Relaxed structures: Al

The outermost plane of Al on both faces of a (311) film of Al was replaced by Ti, Ag or In. The film has 9 atoms in its cell. They relaxed, at the in-plane lattice that an earlier step gave it.

A (311) film of Al, about 11 Å thick, relaxed in PBEsol (Quantum ESPRESSO):
9
Lattice="4.917 0 0 -0.8195 2.718 0 0 0 22.6839" pbc="T T F"
Al 1.663 1.984 6.533
Al 4.12 1.242 7.641
Al 1.659 0.5 8.936
Al 3.293 2.476 10.114
Al 0.819 1.73 11.342
Al 3.263 0.984 12.57
Al 0.799 0.241 13.748
Al 2.436 2.217 15.043
Al -0.024 1.475 16.151

A (311) film of Al, about 11 Å thick, with Ti for the outermost Al, spin-polarized, relaxed in PBEsol (Quantum ESPRESSO):
9
Lattice="4.917 0 0 -0.8195 2.718 0 0 0 22.6984" pbc="T T F"
Ti 1.67 1.986 6.799
Al 4.114 1.24 7.638
Al 1.554 0.469 8.988
Al 3.214 2.452 10.108
Al 0.819 1.73 11.349
Al 3.342 1.008 12.59
Al 0.904 0.273 13.711
Al 2.442 2.219 15.061
Ti -0.031 1.473 15.899

A (311) film of Al, about 11 Å thick, with Ag for the outermost Al, relaxed in PBEsol (Quantum ESPRESSO):
9
Lattice="4.917 0 0 -0.8195 2.718 0 0 0 22.6984" pbc="T T F"
Ag 1.672 1.987 6.765
Al 4.108 1.238 7.595
Al 1.572 0.474 8.98
Al 3.245 2.461 10.099
Al 0.819 1.73 11.349
Al 3.311 0.998 12.599
Al 0.887 0.267 13.719
Al 2.448 2.221 15.103
Ag -0.033 1.473 15.934

A (311) film of Al, about 11 Å thick, with In for the outermost Al, relaxed in PBEsol (Quantum ESPRESSO):
9
Lattice="4.917 0 0 -0.8195 2.718 0 0 0 22.6984" pbc="T T F"
In 1.672 1.987 6.171
Al 4.144 1.249 7.721
Al 1.669 0.503 8.938
Al 3.294 2.476 10.146
Al 0.819 1.73 11.349
Al 3.262 0.983 12.552
Al 0.789 0.238 13.761
Al 2.412 2.21 14.977
In -0.033 1.473 16.527
